Rb2Ca2AsSb (P4mm)

The starting structure is that of RbCaAs (P4/nmm), with half of the As replaced by Sb in one ordered arrangement.

The geometry is from PBEsol (VASP, 450 eV cutoff) under symmetry constraints. Single-point runs followed with G0W0@PBE (ABINIT) and r2SCAN (GPAW). Values from the machine-learned potential MACE-MPA-0 follow a separate relaxation.

Computing times, on virtual CPUs of a shared server
Method | k-points | One run
PBEsol (VASP) | 5×5×3 | not given
r2SCAN (GPAW) | 5×5×3 | 5.3 min on 2 CPUs
HSE06@PBE (GPAW) | 3×3×2 | 68 s on 2 CPUs
G0W0@PBE (ABINIT) | 2×2×2 | not given
MACE-MPA-0 | n/a | under 1 s on 1 CPU
One run is the wall time to compute the 6-atom cell from scratch, at fixed geometry with those k-points, plus any analysis of its bands, orbitals and charges, which differs between methods.

The G0W0@PBE gap is rough, as its k-mesh is coarse.

The crystal is tetragonal (P4mm). Its primitive cell in extended XYZ format, in Å:
6
Lattice="-5.2135 0 0 0 -5.2135 0 0 0 8.1569" pbc="T T T"
Ca -2.607 0 8.065
Ca 0 -2.607 8.065
As 0 0 6.659
Rb 0 0 3.032
Rb -2.607 -2.607 5.184
Sb -2.607 -2.607 1.622

Property | Method and value
Band gap (eV) | PBEsol gives 1.47, G0W0@PBE gives 2.27, r2SCAN gives 2.05
Formation energy (eV/atom) | PBEsol gives −0.819, MACE-MPA-0 gives −0.829
Volume per atom (Å³) | PBEsol gives 36.95, MACE-MPA-0 gives 37.39
Mean static permittivity | PBEsol gives 12.8
Bulk modulus (GPa) | PBEsol gives 21, MACE-MPA-0 gives 22
Harmonic-mean electron mass (m_e) | PBEsol gives 0.222
Mean electronic permittivity | PBEsol gives 6.15
Shear modulus (GPa) | PBEsol gives 11, MACE-MPA-0 gives 11
Debye temperature from elasticity (K) | PBEsol gives 178, MACE-MPA-0 gives 181
Highest TO phonon at Γ (cm⁻¹) | PBEsol gives 208, MACE-MPA-0 gives 189

In PBEsol the gap is nearly direct; the valence edge is mainly Sb p; the conduction edge is mainly Sb s, As s and Rb s.

At 0 K, PBEsol finds no imaginary vibration at the zone centre.